Relaxed structures: RuAsSe

In RuAsSe, one As atom in 12 (site 1 of 2) was replaced by C, Ge or Bi. All runs used one cell of 36 atoms, in which the atoms and the lattice relaxed.

C substituting for As (site 1 of 2) in RuAsSe (P21), 1 in 12, spin-polarized, relaxed in r2SCAN:
36
Lattice="6.0788 6.0235 0.0401 2.4662 -6.1081 -5.7196 -3.7207 6.0476 -5.6511" pbc="T T T"
As 0 0.814 -9.276
Se 2.833 2.205 -8.873
Ru -1.001 3.112 -8.917
Ru 5.129 2.944 -8.743
Ru 2.171 -0.08 -8.278
Ru 2.168 6.009 -8.259
Se 4.463 5.256 -8.128
As 1.245 -2.281 -7.829
As 1.196 3.802 -7.841
Se -1.284 2.295 -6.401
Se 4.864 2.218 -6.326
As 1.619 0.776 -6.097
As 7.782 0.812 -6.095
As 1.637 6.851 -6.069
Ru -2.234 6.043 -5.896
Ru 3.875 5.994 -5.887
Ru 3.731 -0.332 -5.797
Ru 1.055 -2.985 -5.461
Ru 0.95 2.98 -5.464
Ru 0.922 9.031 -5.394
As 3.205 3.794 -5.274
As 3.18 9.867 -5.209
C 2.878 -1.979 -5.05
Se 6.107 -0.828 -4.995
Se -0.003 -0.734 -4.999
Se 0.004 5.299 -4.972
As 3.662 0.731 -3.539
As 3.606 6.812 -3.481
Se 0.389 2.258 -3.222
Se 6.531 2.25 -3.222
Ru 2.692 2.964 -3.081
Ru -0.264 0.002 -2.589
Se 2.029 -0.758 -2.46
Se 1.962 5.206 -2.379
As 4.877 3.793 -2.114
Se 2.497 2.244 -0.712

C substituting for As (site 1 of 2) in RuAsSe (P21), 1 in 12, spin-polarized, relaxed in PBEsol (doubtful):
36
Lattice="6.0248 5.9784 0.0208 2.4628 -6.0628 -5.6784 -3.6731 6.0053 -5.5948" pbc="T T T"
As 0.041 0.823 -9.215
Se 2.822 2.187 -8.799
Ru -0.963 3.08 -8.84
Ru 5.109 2.913 -8.689
Ru 2.183 -0.078 -8.213
Ru 2.178 5.967 -8.198
Se 4.458 5.203 -8.086
As 1.248 -2.255 -7.757
As 1.195 3.788 -7.762
Se -1.243 2.262 -6.369
Se 4.843 2.168 -6.297
As 7.725 0.805 -6.061
As 1.625 0.782 -6.044
As 1.633 6.819 -6.023
Ru -2.191 6.005 -5.859
Ru 3.871 5.955 -5.866
Ru 3.738 -0.317 -5.779
Ru 1.057 -2.96 -5.412
Ru 0.943 2.97 -5.41
Ru 0.919 8.984 -5.341
As 3.194 3.772 -5.241
As 3.174 9.795 -5.188
C 2.883 -1.977 -5.039
Se 6.06 -0.833 -4.96
Se 0.011 -0.744 -4.948
Se 0.009 5.256 -4.923
As 3.653 0.743 -3.531
As 3.597 6.768 -3.483
Se 0.388 2.233 -3.189
Se 6.48 2.221 -3.209
Ru 2.677 2.937 -3.064
Ru -0.251 -0.007 -2.566
Se 2.031 -0.761 -2.456
Se 1.964 5.159 -2.374
As 4.828 3.772 -2.094
Se 2.412 2.274 -0.678

Ge substituting for As (site 1 of 2) in RuAsSe (P21), 1 in 12, relaxed in r2SCAN:
36
Lattice="6.1334 6.098 -0.0225 2.4524 -6.0882 -5.7044 -3.6654 6.0923 -5.6901" pbc="T T T"
As 0.003 0.838 -9.26
Se 2.874 2.299 -8.95
Ru -0.967 3.034 -8.759
Ru 5.181 3.055 -8.804
Ru 2.21 0.003 -8.311
Ru 2.21 6.091 -8.313
Se 4.518 5.345 -8.179
As 1.238 3.873 -7.868
As 1.264 -2.215 -7.825
Se -1.262 2.316 -6.361
Se 4.866 2.333 -6.401
As 1.686 0.854 -6.123
As 7.812 0.873 -6.141
As 1.688 6.952 -6.132
Ru 3.939 0.03 -5.97
Ru -2.185 6.084 -5.928
Ru 3.94 6.097 -5.948
Ru 0.974 3.046 -5.473
Ru 7.064 3.05 -5.491
Ru 0.996 9.136 -5.472
Ge 3.245 -2.174 -5.279
As 3.233 3.906 -5.295
As 3.243 10 -5.287
Se 0.042 -0.73 -5.016
Se 6.161 -0.722 -5.043
Se 0.054 5.366 -5.023
As 3.673 0.817 -3.581
As 3.678 6.917 -3.571
Se 6.531 2.301 -3.262
Se 0.418 2.289 -3.24
Ru 2.72 3.044 -3.117
Ru -0.253 0.003 -2.603
Se 2.048 -0.765 -2.47
Se 2.061 5.333 -2.47
As 4.918 3.866 -2.157
Se 2.411 2.328 -0.695

Ge substituting for As (site 1 of 2) in RuAsSe (P21), 1 in 12, relaxed in PBEsol:
36
Lattice="6.0846 6.057 -0.0383 2.4482 -6.0478 -5.6665 -3.6218 6.0517 -5.6361" pbc="T T T"
As 0.041 0.842 -9.205
Se 2.866 2.273 -8.877
Ru 5.159 3.033 -8.752
Ru -0.94 3.011 -8.69
Ru 2.217 0.001 -8.251
Ru 2.217 6.047 -8.253
Se 4.511 5.3 -8.138
As 1.259 -2.192 -7.75
As 1.236 3.856 -7.793
Se 4.851 2.305 -6.378
Se -1.229 2.289 -6.322
As 1.687 0.856 -6.073
As 7.766 0.873 -6.106
As 1.689 6.913 -6.082
Ru 3.94 0.038 -5.945
Ru -2.138 6.05 -5.89
Ru 3.938 6.064 -5.924
Ru 7.013 3.036 -5.452
Ru 0.967 3.033 -5.421
Ru 0.987 9.083 -5.42
Ge 3.232 -2.154 -5.253
As 3.223 3.887 -5.27
As 3.232 9.94 -5.261
Se 0.051 -0.737 -4.964
Se 6.119 -0.73 -5.008
Se 0.059 5.318 -4.971
As 3.667 0.823 -3.578
As 3.67 6.881 -3.568
Se 0.415 2.264 -3.205
Se 6.48 2.274 -3.242
Ru 2.704 3.021 -3.101
Ru -0.242 0 -2.581
Se 2.047 -0.77 -2.467
Se 2.058 5.286 -2.466
As 4.872 3.852 -2.138
Se 2.397 2.301 -0.708

Bi substituting for As (site 1 of 2) in RuAsSe (P21), 1 in 12, relaxed in r2SCAN:
36
Lattice="6.172 6.1426 -0.0204 2.4353 -6.1021 -5.723 -3.6846 6.1308 -5.7543" pbc="T T T"
As -0.031 0.827 -9.298
Se 2.859 2.335 -9.019
Ru 5.158 3.116 -8.871
Ru -1.012 3.033 -8.747
Ru 2.194 0.043 -8.37
Ru 2.192 6.152 -8.375
Se 4.497 5.394 -8.23
As 1.199 -2.211 -7.887
As 1.22 3.901 -7.889
Se 4.859 2.418 -6.472
Se -1.272 2.342 -6.382
As 1.694 0.907 -6.182
As 7.826 0.897 -6.17
As 1.708 6.999 -6.178
Ru 3.986 0.156 -6.032
Ru -2.206 6.112 -5.986
Ru 3.948 6.15 -5.985
Ru 0.977 3.078 -5.498
Ru 7.025 3.055 -5.509
Ru 1.014 9.19 -5.537
Bi 3.284 -2.184 -5.329
As 3.223 3.968 -5.331
As 3.248 10.075 -5.333
Se 6.196 -0.675 -5.061
Se 0.039 5.409 -5.06
Se 0.019 -0.717 -5.042
As 3.703 0.859 -3.611
As 3.711 6.976 -3.608
Se 0.42 2.311 -3.256
Se 6.546 2.313 -3.252
Ru 2.731 3.081 -3.144
Ru -0.259 0.009 -2.618
Se 2.033 -0.772 -2.471
Se 2.079 5.407 -2.521
As 4.939 3.901 -2.17
Se 2.547 2.235 -0.785

Bi substituting for As (site 1 of 2) in RuAsSe (P21), 1 in 12, relaxed in PBEsol:
36
Lattice="6.1242 6.0991 -0.036 2.4295 -6.0574 -5.6844 -3.6401 6.086 -5.7003" pbc="T T T"
As 0.006 0.83 -9.243
Se 2.852 2.308 -8.945
Ru 5.136 3.093 -8.817
Ru -0.986 3.009 -8.681
Ru 2.2 0.039 -8.308
Ru 2.198 6.104 -8.314
Se 4.489 5.348 -8.187
As 1.192 -2.182 -7.813
As 1.217 3.883 -7.815
Se 4.844 2.392 -6.446
Se -1.24 2.311 -6.34
As 1.695 0.904 -6.128
As 7.782 0.902 -6.133
As 1.709 6.955 -6.125
Ru 3.985 0.16 -6.008
Ru 3.947 6.115 -5.96
Ru -2.157 6.073 -5.947
Ru 6.972 3.046 -5.468
Ru 1.005 9.134 -5.483
Ru 0.968 3.062 -5.445
Bi 3.281 -2.174 -5.308
As 3.21 3.948 -5.307
As 3.237 10.01 -5.307
Se 0.024 -0.723 -4.988
Se 6.155 -0.68 -5.023
Se 0.046 5.357 -5.007
As 3.695 0.861 -3.609
As 3.704 6.939 -3.603
Se 0.418 2.286 -3.221
Se 6.494 2.288 -3.232
Ru 2.714 3.059 -3.129
Ru -0.247 0.009 -2.595
Se 2.031 -0.775 -2.469
Se 2.077 5.357 -2.519
As 4.891 3.888 -2.15
Se 2.543 2.199 -0.803
